Tetragonal Sc3PdGa2 from first principles

The starting structure is a calculated one from the Alexandria database (agm003437917).

The geometry is from r2SCAN (our DFT code, 500 eV cutoff) under symmetry constraints. Values from PBEsol (our DFT code) follow a separate relaxation.

Computing times, on virtual CPUs of a shared AMD EPYC server
Method | k-points | One run
r2SCAN (our DFT code) | 12×12×4 | 47 s on 1 CPU
PBEsol (our DFT code) | 12×12×4 | 29 s on 1 CPU
MS2 (GPAW) | 12×12×4 | not given
mBEEF (VASP) | 12×12×4 | not given
HSE06 (our DFT code) | 10×10×3 | 42 s on 4 CPUs
PBEsol+DMFT (w2dynamics) | 12×12×4 | not given
One run is the wall time to compute the 6-atom cell from scratch, at fixed geometry with those k-points, plus any analysis of its bands, orbitals and charges, which differs between methods. DMFT's k-points and times are for primitive cells, which can have fewer atoms, and one run covers its bands and all the iterations of its loop.

The plasma energy is the unscreened one, from the bands' slopes on the Fermi surface, which was sampled on a fine grid of its own, and not on the k-mesh. It is not the plasmon's energy, which is shifted by transitions between bands. Among metals that have been measured, Drude fits to optical data mostly come within 10% of such values for simple and noble metals. They are up to about 40% lower for transition metals and their compounds, and lower still for strongly correlated ones. The mean over directions is a root mean square. The product ρλ of resistivity and mean free path follows from the Fermi surface alone, which was sampled on a fine grid of its own, and not on the k-mesh. It assumes one mean free path λ for all electrons, and gives neither ρ nor λ by itself. The smaller it is, the less resistivity a thin film's or wire's surfaces add. As a guide to real films it is rough: among metals that have been measured, fits to resistivity against thickness match it for some, and are larger for most, at times tenfold. The mean over directions is a harmonic one, and can be far from the value in any one direction: here the values in the basal plane and along c differ by a factor of up to 1.6.

The crystal is tetragonal, P4/mmm (No. 123), with a = 3.346 Å, c = 9.859 Å. Its sites are Sc 1a (0, 0, 0), 2g (0, 0, 0.338); Ga 2h (1/2, 1/2, 0.169); Pd 1d (1/2, 1/2, 1/2).

Method | Formation energy (eV/atom) | Volume per atom (Å³) | Drude plasma energy (mean over directions), in eV | Resistivity times mean free path, ρλ (mean over directions), in 10⁻¹⁶ Ω m²
r2SCAN | −0.764 | 18.40 | 3.65 | 19.3
PBEsol | −0.741 | 17.91 | 3.43 | 19.8

It has no band gap in r2SCAN, and the states at the Fermi level are mainly Sc d. It has none in HSE06 either. Dynamical mean-field theory (PBEsol+DMFT in w2dynamics; U = 5.1 eV and J = 0.7 eV on Pd d) describes the paramagnet at 600 K. Such results depend on U and J. The paramagnet is a Fermi liquid. It has a mass enhancement of 1.0 and no large unscreened d moment.

At 0 K, PBEsol finds an imaginary vibration in a supercell of 192 atoms, which may only come from too few k-points, though PBEsol in the program VASP finds no imaginary vibration at the zone centre.